Relaxed structures: CdZnAsI

Biaxial strain was applied to CdZnAsI in the (0001) plane. Positive strain is tensile. Indices refer to the conventional cell of the ordered crystal (R3m). The atoms and the rest of the lattice relaxed, so that the only stress is the imposed one.

CdZnAsI (R3m), -1% biaxial strain in the (0001) plane, relaxed in PBEsol (VASP):
{"group": "R3m", "cell": {"a": 4.385, "c": 21.54}, "sites": [["As", "3a", 0, 0, 0.6296], ["Cd", "3a", 0, 0, 0.9721], ["I", "3a", 0, 0, 0.1271], ["Zn", "3a", 0, 0, 0.5211]]}

CdZnAsI (R3m), -2% biaxial strain in the (0001) plane, relaxed in PBEsol (VASP):
{"group": "R3m", "cell": {"a": 4.341, "c": 21.692}, "sites": [["As", "3a", 0, 0, 0.3712], ["Cd", "3a", 0, 0, 0.0269], ["I", "3a", 0, 0, 0.8731], ["Zn", "3a", 0, 0, 0.4788]]}

CdZnAsI (R3m), -3% biaxial strain in the (0001) plane, relaxed in PBEsol (VASP):
{"group": "R3m", "cell": {"a": 4.297, "c": 21.852}, "sites": [["As", "3a", 0, 0, 0.3721], ["Cd", "3a", 0, 0, 0.0256], ["I", "3a", 0, 0, 0.8735], ["Zn", "3a", 0, 0, 0.4788]]}

CdZnAsI (R3m), -3% biaxial strain in the (0001) plane, other dimensions held, relaxed in PBEsol (VASP):
{"group": "R3m", "cell": {"a": 4.297, "c": 21.378}, "sites": [["As", "3a", 0, 0, 0.3707], ["Cd", "3a", 0, 0, 0.0256], ["I", "3a", 0, 0, 0.8743], ["Zn", "3a", 0, 0, 0.4794]]}
